Monoclinic ZrMnFe from first principles

The starting structure is Materials Project mp-1215286.

VASP relaxed the atoms and the lattice in PBE, with PBE PAW potentials (Mn_pv, Fe_pv, Zr_sv), a 520 eV cutoff, Gaussian smearing of 0.1 eV and 6×6×2 k-points along the computed cell's own vectors. The spins are collinear and spin–orbit coupling is left out, so no moment has an orbital part. An atom's moment is the part within a sphere round it, so the atoms' moments needn't add up to the cell's. In a test, such moments on V to Ni lay typically 0.2 to 0.4 μB from measured ordered moments. In a test, a search of spin orders like the one below ended with antiparallel spins for three in four known antiferromagnets, and with parallel ones for seven in eight ferromagnets.

Computing times, on virtual CPUs of a shared server
Method | k-points | Work | Runs | Total CPU time
PBE (VASP) | 6×6×2 | 1 cell of 24 atoms, relaxed | 11 | 35 h
A total includes any relaxation, mostly from another method's geometry, and further runs for band edges, spin states, other properties or references, whose cells and meshes can differ.

The relaxed crystal lies within 0.1 Å of the higher symmetry Amm2. In a test of crystals so near a higher symmetry, about one in twenty had stopped over 1 meV per atom short of its minimum. The PBE formation energy is against the pure elements, each relaxed by the same method, and has no fitted corrections. In a test on known compounds, such values lay typically 0.05 eV per atom from measured enthalpies, and over 0.18 in one case of ten. It doesn't show whether the crystal is stable against other compounds.

Property | Method and value
Net spin moment of the 24-atom cell | PBE gives 0.00 μB
Formation energy | PBE gives −0.215 eV/atom
Volume | PBE gives 14.32 Å³ per atom

In PBE the state given has antiparallel spins that cancel, and no gap or one of under 0.1 eV. Its spins started with sizes of 4 μB on Mn and 3 μB on Fe. The cell was doubled to hold this order. The crystal was first relaxed from a start with parallel spins, and two other patterns of signs were then tried at that geometry. The lower lay 21 meV per atom of Fe or Mn below the first state, so it was relaxed in its turn and is the one given. The first had antiparallel spins that don't cancel, with a net moment of 2.54 μB for this cell. An order that wasn't tried may lie lower. The relaxation kept the symmetry of the atoms and their starting spins. Any distortions of under 0.02 Å were then averaged out. The crystal started in the space group Amm2 and ended in Cm. That change may belong to this one state at 0 K, and need not be seen in a sample.

The crystal is monoclinic (Cm). Its 24-atom cell in fractional coordinates:
a, b, c = 4.92, 4.933, 16.333 Å; α, β, γ = 90.43°, 90°, 119.91°
Mn 0.835 0.6701 0.0009
Mn 0.1699 0.829 0.7505
Mn 0.659 0.829 0.7505
Mn 0.1693 0.3385 0.7497
Mn 0.835 0.6701 0.5009
Mn 0.1699 0.829 0.2505
Mn 0.659 0.829 0.2505
Mn 0.1693 0.3385 0.2497
Fe 0.9996 0.9992 0.8729
Fe 0.999 0.9979 0.6264
Fe 0.8332 0.1701 0.9996
Fe 0.337 0.1701 0.9996
Fe 0.9996 0.9992 0.3729
Fe 0.999 0.9979 0.1264
Fe 0.8332 0.1701 0.4996
Fe 0.337 0.1701 0.4996
Zr 0.3339 0.6678 0.9081
Zr 0.6664 0.3328 0.8427
Zr 0.6657 0.3314 0.6557
Zr 0.3326 0.6652 0.5933
Zr 0.3339 0.6678 0.4081
Zr 0.6664 0.3328 0.3427
Zr 0.6657 0.3314 0.1557
Zr 0.3326 0.6652 0.0933

Spin moments in μB, in the same order of atoms:
PBE: 1.73 0.81 0.81 0.90 −1.73 −0.81 −0.81 −0.90 1.59 0.77 1.54 1.54 −1.59 −0.77 −1.54 −1.54 −0.30 −0.24 −0.06 0.10 0.30 0.24 0.06 −0.10